Relaxed structures: Nb8Re

Hydrostatic pressure was applied to Nb8Re. The atoms and the lattice relaxed at each pressure.

Nb8Re (I4/mmm), relaxed in GAM (VASP):
{"group": "I4/mmm", "cell": {"a": 9.883, "c": 3.267}, "sites": [["Nb", "8h", 0.1623, 0.1623, 0.5], ["Nb", "8i", 0, 0.3327, 0], ["Re", "2a", 0, 0, 0]]}

Nb8Re (I4/mmm), at 4 GPa, relaxed in r2SCAN (our DFT code):
{"group": "I4/mmm", "cell": {"a": 9.792, "c": 3.228}, "sites": [["Nb", "8h", 0.1623, 0.1623, 0.5], ["Nb", "8i", 0, 0.3323, 0], ["Re", "2a", 0, 0, 0]]}

Nb8Re (I4/mmm), at 4 GPa, relaxed in PBEsol (our DFT code):
{"group": "I4/mmm", "cell": {"a": 9.706, "c": 3.203}, "sites": [["Nb", "8h", 0.1628, 0.1628, 0.5], ["Nb", "8i", 0, 0.332, 0], ["Re", "2a", 0, 0, 0]]}

Nb8Re (I4/mmm), at 4 GPa, relaxed in GAM (VASP):
{"group": "I4/mmm", "cell": {"a": 9.816, "c": 3.245}, "sites": [["Nb", "8h", 0.1625, 0.1625, 0.5], ["Nb", "8i", 0, 0.3327, 0], ["Re", "2a", 0, 0, 0]]}

Nb8Re (I4/mmm), at 4 GPa, relaxed in r2SCAN+rVV10 (our DFT code):
{"group": "I4/mmm", "cell": {"a": 9.767, "c": 3.22}, "sites": [["Nb", "8h", 0.1624, 0.1624, 0.5], ["Nb", "8i", 0, 0.3323, 0], ["Re", "2a", 0, 0, 0]]}

Nb8Re (I4/mmm), at 8 GPa, relaxed in r2SCAN (our DFT code):
{"group": "I4/mmm", "cell": {"a": 9.731, "c": 3.209}, "sites": [["Nb", "8h", 0.1626, 0.1626, 0.5], ["Nb", "8i", 0, 0.3323, 0], ["Re", "2a", 0, 0, 0]]}

Nb8Re (I4/mmm), at 8 GPa, relaxed in PBEsol (our DFT code):
{"group": "I4/mmm", "cell": {"a": 9.645, "c": 3.186}, "sites": [["Nb", "8h", 0.1631, 0.1631, 0.5], ["Nb", "8i", 0, 0.332, 0], ["Re", "2a", 0, 0, 0]]}

Nb8Re (I4/mmm), at 8 GPa, relaxed in GAM (VASP):
{"group": "I4/mmm", "cell": {"a": 9.753, "c": 3.225}, "sites": [["Nb", "8h", 0.1627, 0.1627, 0.5], ["Nb", "8i", 0, 0.3326, 0], ["Re", "2a", 0, 0, 0]]}

Nb8Re (I4/mmm), at 8 GPa, relaxed in r2SCAN+rVV10 (our DFT code):
{"group": "I4/mmm", "cell": {"a": 9.707, "c": 3.2}, "sites": [["Nb", "8h", 0.1627, 0.1627, 0.5], ["Nb", "8i", 0, 0.3322, 0], ["Re", "2a", 0, 0, 0]]}

Nb8Re (I4/mmm), at 12 GPa, relaxed in r2SCAN (our DFT code):
{"group": "I4/mmm", "cell": {"a": 9.673, "c": 3.191}, "sites": [["Nb", "8h", 0.1629, 0.1629, 0.5], ["Nb", "8i", 0, 0.3322, 0], ["Re", "2a", 0, 0, 0]]}

Nb8Re (I4/mmm), at 12 GPa, relaxed in PBEsol (our DFT code):
{"group": "I4/mmm", "cell": {"a": 9.59, "c": 3.169}, "sites": [["Nb", "8h", 0.1633, 0.1633, 0.5], ["Nb", "8i", 0, 0.332, 0], ["Re", "2a", 0, 0, 0]]}

Nb8Re (I4/mmm), at 12 GPa, relaxed in GAM (VASP):
{"group": "I4/mmm", "cell": {"a": 9.696, "c": 3.206}, "sites": [["Nb", "8h", 0.163, 0.163, 0.5], ["Nb", "8i", 0, 0.3326, 0], ["Re", "2a", 0, 0, 0]]}

Nb8Re (I4/mmm), at 12 GPa, relaxed in r2SCAN+rVV10 (our DFT code):
{"group": "I4/mmm", "cell": {"a": 9.649, "c": 3.183}, "sites": [["Nb", "8h", 0.163, 0.163, 0.5], ["Nb", "8i", 0, 0.3322, 0], ["Re", "2a", 0, 0, 0]]}

Nb8Re (I4/mmm), at 16 GPa, relaxed in r2SCAN (our DFT code):
{"group": "I4/mmm", "cell": {"a": 9.618, "c": 3.175}, "sites": [["Nb", "8h", 0.1631, 0.1631, 0.5], ["Nb", "8i", 0, 0.3322, 0], ["Re", "2a", 0, 0, 0]]}

Nb8Re (I4/mmm), at 16 GPa, relaxed in PBEsol (our DFT code):
{"group": "I4/mmm", "cell": {"a": 9.538, "c": 3.154}, "sites": [["Nb", "8h", 0.1635, 0.1635, 0.5], ["Nb", "8i", 0, 0.332, 0], ["Re", "2a", 0, 0, 0]]}

Nb8Re (I4/mmm), at 16 GPa, relaxed in GAM (VASP):
{"group": "I4/mmm", "cell": {"a": 9.643, "c": 3.187}, "sites": [["Nb", "8h", 0.1631, 0.1631, 0.5], ["Nb", "8i", 0, 0.3325, 0], ["Re", "2a", 0, 0, 0]]}

Nb8Re (I4/mmm), at 16 GPa, relaxed in r2SCAN+rVV10 (our DFT code):
{"group": "I4/mmm", "cell": {"a": 9.595, "c": 3.168}, "sites": [["Nb", "8h", 0.1632, 0.1632, 0.5], ["Nb", "8i", 0, 0.3322, 0], ["Re", "2a", 0, 0, 0]]}
